Relaxed structures: In4C2TeSe

In In4C2TeSe, every In atom was replaced by Al, Sc, Lu or Tl. Each began in the structure of In4C2TeSe, and the atoms and the lattice relaxed within its symmetry.

In4C2TeSe (R3m), relaxed in PBEsol:
{"group": "R3m", "cell": {"a": 3.904, "c": 84.318}, "sites": [["C", "3a", 0, 0, 0.2494], ["C", "3a", 0, 0, 0.5022], ["C", "3a", 0, 0, 0.7493], ["C", "3a", 0, 0, 0.9966], ["In", "3a", 0, 0, 0.0222], ["In", "3a", 0, 0, 0.1646], ["In", "3a", 0, 0, 0.2751], ["In", "3a", 0, 0, 0.4117], ["In", "3a", 0, 0, 0.5279], ["In", "3a", 0, 0, 0.6588], ["In", "3a", 0, 0, 0.775], ["In", "3a", 0, 0, 0.9118], ["Se", "3a", 0, 0, 0.6249], ["Se", "3a", 0, 0, 0.8777], ["Te", "3a", 0, 0, 0.1279], ["Te", "3a", 0, 0, 0.3752]]}

Lu4C2TeSe (R3m), held on the lattice of In4C2TeSe, relaxed in PBEsol:
{"group": "R3m", "cell": {"a": 3.904, "c": 84.32}, "sites": [["C", "3a", 0, 0, 0.25], ["C", "3a", 0, 0, 0.5031], ["C", "3a", 0, 0, 0.7499], ["C", "3a", 0, 0, 0.9969], ["Lu", "3a", 0, 0, 0.0225], ["Lu", "3a", 0, 0, 0.1632], ["Lu", "3a", 0, 0, 0.2754], ["Lu", "3a", 0, 0, 0.4102], ["Lu", "3a", 0, 0, 0.5284], ["Lu", "3a", 0, 0, 0.6572], ["Lu", "3a", 0, 0, 0.7755], ["Lu", "3a", 0, 0, 0.9102], ["Se", "3a", 0, 0, 0.6249], ["Se", "3a", 0, 0, 0.8779], ["Te", "3a", 0, 0, 0.1289], ["Te", "3a", 0, 0, 0.3759]]}
